Crystal record: ScGaSnO5 (P2/m)

This crystal was derived from InGaSnO5 (P2/m) by replacing In by Sc.

How was it computed?
The geometry is from PBE (VASP, 520 eV cutoff) under symmetry constraints. Single-point runs followed with LAK (VASP). Values from the machine-learned potential SevenNet-l3i5 follow a separate relaxation.

Computing times, on virtual CPUs of a shared server
Method | k-points | One run
PBE (VASP) | 2×7×2 | 4.4 min on 12 CPUs
LAK (VASP) | 2×7×2 | 7.6 min on 12 CPUs
SevenNet-l3i5 | n/a | 1.7 s on 1 CPU
One run is the wall time to compute the 32-atom cell from scratch, at fixed geometry with those k-points, plus any analysis of its bands, orbitals and charges, which differs between methods.

Where are the atoms?
data_ScGaSnO5
_symmetry_space_group_name_H-M 'P2/m'
_symmetry_Int_Tables_number 10
_cell_length_a 10.959
_cell_length_b 3.213
_cell_length_c 11.916
_cell_angle_alpha 90
_cell_angle_beta 98.96
_cell_angle_gamma 90
loop_
_atom_site_label
_atom_site_fract_x
_atom_site_fract_y
_atom_site_fract_z
O1 0.3164 0 0.4806
O2 0.1181 0.5 0.5469
O3 0.4248 0 0.1492
O4 0.0018 0.5 0.884
O5 0.2572 0.5 0.2544
O6 0.4976 0.5 0.3615
O7 0.188 0 0.0354
O8 0.6967 0 0.2939
O9 0.0486 0 0.3332
O10 0.631 0.5 0.0793
Ga1 0.0882 0.5 0.2631
Ga2 0.5972 0 0.1498
Sc1 0.302 0.5 0.0773
Sc2 0.3818 0 0.326
Sn1 0 0 0
Sn2 0 0 0.5
Sn3 0.3144 0.5 0.5911

What does the calculation predict?
Band gap (eV): PBE gives 2.08, LAK gives 2.89
Formation energy (eV/atom): PBE gives −2.309, SevenNet-l3i5 gives −2.309
Volume per atom (Å³): PBE gives 12.95, SevenNet-l3i5 gives 12.94
Bulk modulus (GPa): SevenNet-l3i5 gives 136

In PBE the gap is nearly direct; the valence edge is mainly O p.

What is known of its stability?
At 0 K, SevenNet-l3i5 finds no imaginary vibration in a supercell of 64 atoms.